Relaxed structures: In6Ga2Te3Se5

One point defect at a time was put into In6Ga2Te3Se5: Se vacancy (site 4 of 5); In vacancy (site 3 of 6); In vacancy (site 4 of 6). The perfect cell has 48 atoms. Its lattice was held, and the atoms relaxed.

In6Ga2Te3Se5 (P3m1), relaxed in rVV10:
{"group": "P3m1", "cell": {"a": 4.171, "c": 33.666}, "sites": [["Ga", "1a", 0, 0, 0.708], ["Ga", "1b", "1/3", "2/3", 0.0275], ["In", "1a", 0, 0, 0.2096], ["In", "1a", 0, 0, 0.2933], ["In", "1a", 0, 0, 0.7875], ["In", "1b", "1/3", "2/3", 0.469], ["In", "1b", "1/3", "2/3", 0.5534], ["In", "1b", "1/3", "2/3", 0.9483], ["Se", "1b", "1/3", "2/3", 0.6773], ["Se", "1b", "1/3", "2/3", 0.8244], ["Se", "1c", "2/3", "1/3", 0.4315], ["Se", "1c", "2/3", "1/3", 0.5904], ["Se", "1c", "2/3", "1/3", 0.9114], ["Te", "1b", "1/3", "2/3", 0.1643], ["Te", "1b", "1/3", "2/3", 0.3384], ["Te", "1c", "2/3", "1/3", 0.0657]]}

In6Ga2Te3Se5 (P3m1), relaxed in r2SCAN+D3(BJ):
{"group": "P3m1", "cell": {"a": 4.072, "c": 34.016}, "sites": [["Ga", "1a", 0, 0, 0.7092], ["Ga", "1b", "1/3", "2/3", 0.0263], ["In", "1a", 0, 0, 0.2109], ["In", "1a", 0, 0, 0.2922], ["In", "1a", 0, 0, 0.7862], ["In", "1b", "1/3", "2/3", 0.4701], ["In", "1b", "1/3", "2/3", 0.5521], ["In", "1b", "1/3", "2/3", 0.9496], ["Se", "1b", "1/3", "2/3", 0.6793], ["Se", "1b", "1/3", "2/3", 0.8222], ["Se", "1c", "2/3", "1/3", 0.4337], ["Se", "1c", "2/3", "1/3", 0.5883], ["Se", "1c", "2/3", "1/3", 0.9135], ["Te", "1b", "1/3", "2/3", 0.1666], ["Te", "1b", "1/3", "2/3", 0.3364], ["Te", "1c", "2/3", "1/3", 0.0634]]}

A neutral Se vacancy (site 4 of 5) in In6Ga2Te3Se5 (P3m1), 48-atom cell, relaxed in rVV10:
{"group": "P31m", "cell": {"a": 7.224, "c": 33.666}, "sites": [["Ga", "1a", 0, 0, 0.9743], ["Ga", "2b", "1/3", "2/3", 0.976], ["Ga", "3c", 0, 0.6745, 0.2892], ["In", "1a", 0, 0, 0.0533], ["In", "1a", 0, 0, 0.4445], ["In", "1a", 0, 0, 0.5292], ["In", "2b", "1/3", "2/3", 0.0556], ["In", "2b", "1/3", "2/3", 0.4453], ["In", "2b", "1/3", "2/3", 0.5298], ["In", "3c", 0, 0.6668, 0.791], ["In", "3c", 0, 0.6669, 0.7072], ["In", "3c", 0, 0.7111, 0.2084], ["Se", "1a", 0, 0, 0.323], ["Se", "2b", "1/3", "2/3", 0.1774], ["Se", "2b", "1/3", "2/3", 0.3181], ["Se", "3c", 0, 0.3289, 0.092], ["Se", "3c", 0, 0.3326, 0.5671], ["Se", "3c", 0, 0.335, 0.4078], ["Te", "1a", 0, 0, 0.6619], ["Te", "1a", 0, 0, 0.8365], ["Te", "2b", "1/3", "2/3", 0.662], ["Te", "2b", "1/3", "2/3", 0.8364], ["Te", "3c", 0, 0.3355, 0.9372]]}

A neutral Se vacancy (site 4 of 5) in In6Ga2Te3Se5 (P3m1), 48-atom cell, relaxed in r2SCAN+D3(BJ):
{"group": "P31m", "cell": {"a": 7.054, "c": 34.016}, "sites": [["Ga", "1a", 0, 0, 0.0244], ["Ga", "2b", "1/3", "2/3", 0.023], ["Ga", "3c", 0, 0.6759, 0.7121], ["In", "1a", 0, 0, 0.4717], ["In", "1a", 0, 0, 0.5539], ["In", "1a", 0, 0, 0.9478], ["In", "2b", "1/3", "2/3", 0.4713], ["In", "2b", "1/3", "2/3", 0.5534], ["In", "2b", "1/3", "2/3", 0.946], ["In", "3c", 0, 0.6668, 0.21], ["In", "3c", 0, 0.6668, 0.2914], ["In", "3c", 0, 0.7103, 0.79], ["Se", "1a", 0, 0, 0.6789], ["Se", "2b", "1/3", "2/3", 0.6844], ["Se", "2b", "1/3", "2/3", 0.8206], ["Se", "3c", 0, 0.3299, 0.9103], ["Se", "3c", 0, 0.3328, 0.4349], ["Se", "3c", 0, 0.3344, 0.5898], ["Te", "1a", 0, 0, 0.1655], ["Te", "1a", 0, 0, 0.3357], ["Te", "2b", "1/3", "2/3", 0.1656], ["Te", "2b", "1/3", "2/3", 0.3356], ["Te", "3c", 0, 0.3351, 0.0605]]}

A neutral In vacancy (site 3 of 6) in In6Ga2Te3Se5 (P3m1), 48-atom cell, spin-polarized, relaxed in rVV10:
{"group": "P31m", "cell": {"a": 7.224, "c": 33.666}, "sites": [["Ga", "1a", 0, 0, 0.9593], ["Ga", "2b", "1/3", "2/3", 0.9852], ["Ga", "3c", 0, 0.6674, 0.2876], ["In", "1a", 0, 0, 0.4457], ["In", "1a", 0, 0, 0.5303], ["In", "2b", "1/3", "2/3", 0.0698], ["In", "2b", "1/3", "2/3", 0.4457], ["In", "2b", "1/3", "2/3", 0.5304], ["In", "3c", 0, 0.666, 0.7934], ["In", "3c", 0, 0.6668, 0.7094], ["In", "3c", 0, 0.6714, 0.2078], ["Se", "1a", 0, 0, 0.1692], ["Se", "1a", 0, 0, 0.3191], ["Se", "2b", "1/3", "2/3", 0.1716], ["Se", "2b", "1/3", "2/3", 0.3186], ["Se", "3c", 0, 0.2839, 0.077], ["Se", "3c", 0, 0.3333, 0.568], ["Se", "3c", 0, 0.3334, 0.4085], ["Te", "1a", 0, 0, 0.6641], ["Te", "1a", 0, 0, 0.8388], ["Te", "2b", "1/3", "2/3", 0.6641], ["Te", "2b", "1/3", "2/3", 0.8389], ["Te", "3c", 0, 0.351, 0.9394]]}

A neutral In vacancy (site 4 of 6) in In6Ga2Te3Se5 (P3m1), 48-atom cell, relaxed in rVV10:
47
Lattice="0 7.2238 0 -6.256 3.6119 0 0 0 33.6657" pbc="T T T"
In -4.234 2.447 1.5
In -0.06 2.444 1.494
In -2.145 6.058 1.494
Se -2.146 1.241 2.753
Se -4.23 4.856 2.755
Se -0.062 4.851 2.755
Se -4.176 2.413 5.848
Se -0.005 2.413 5.847
Se -2.09 6.025 5.847
In -0.004 0.005 7.102
In -2.089 3.617 7.101
In -4.175 7.228 7.101
Ga 0.001 0.002 9.791
Ga -2.085 3.614 9.791
Ga -4.17 7.226 9.791
Se -4.169 2.409 10.841
Se -6.254 6.022 10.841
Se -2.084 6.021 10.841
Se -2.05 1.186 13.909
Se -4.129 4.787 13.915
Se -6.208 8.409 13.915
In -4.127 2.385 15.188
In -6.216 5.996 15.165
In -2.043 6.001 15.165
In -4.121 2.382 18.048
In -6.214 5.989 18.018
In -2.036 6.002 18.018
Se -2.028 1.173 19.306
Se -4.122 4.81 19.288
Se -6.224 8.392 19.288
Te -4.161 2.405 22.185
Te -5.987 5.44 22.974
Te -1.447 6.08 22.974
In -2.037 3.418 23.735
In -3.976 7.283 23.735
In -0.201 0.119 25.598
In -2.229 3.673 26.523
In -4.293 7.321 26.523
Te -4.582 2.648 27.712
Te -0.115 2.248 27.78
Te -2.002 6.203 27.78
Te -2.16 1.25 31.194
Te -4.235 4.857 31.188
Te -0.065 4.855 31.188
Ga -0.066 2.449 32.48
Ga -4.242 2.452 32.488
Ga -2.152 6.06 32.48

A neutral In vacancy (site 4 of 6) in In6Ga2Te3Se5 (P3m1), 48-atom cell, relaxed in r2SCAN+D3(BJ):
47
Lattice="0 7.0537 0 -6.1087 3.5269 0 0 0 34.0161" pbc="T T T"
In -4.144 2.395 1.474
In -0.07 2.393 1.471
In -2.105 5.921 1.471
Se -2.106 1.218 2.708
Se -4.141 4.747 2.708
Se -0.07 4.743 2.708
Se -4.078 2.357 5.969
Se -0.005 2.357 5.969
Se -2.042 5.884 5.969
In -0.005 0.005 7.2
In -2.041 3.532 7.2
In -4.077 7.059 7.2
Ga 0 0.002 9.829
Ga -2.036 3.529 9.829
Ga -4.073 7.056 9.829
Se -4.072 2.353 10.853
Se -6.108 5.88 10.853
Se -2.035 5.88 10.853
Se -1.987 1.149 14.103
Se -4.015 4.663 14.104
Se -6.043 8.203 14.104
In -6.051 5.847 15.331
In -1.978 5.848 15.331
In -4.014 2.32 15.363
In -6.045 5.839 18.126
In -1.969 5.846 18.126
In -4.006 2.315 18.167
Se -1.956 1.132 19.386
Se -4.005 4.686 19.381
Se -6.059 8.183 19.381
Te -3.998 2.311 22.407
Te -5.796 5.272 23.438
Te -1.353 5.914 23.438
In -2.006 3.277 24.041
In -3.839 7.156 24.041
In -0.221 0.13 26.002
In -2.249 3.598 26.762
In -4.238 7.206 26.762
Te -0.153 2.261 28.022
Te -4.495 2.598 28.029
Te -2.033 6.059 28.022
Te -2.119 1.226 31.607
Te -0.077 4.748 31.604
Te -4.148 4.75 31.604
Ga -4.152 2.4 32.872
Ga -0.077 2.398 32.868
Ga -2.113 5.925 32.868
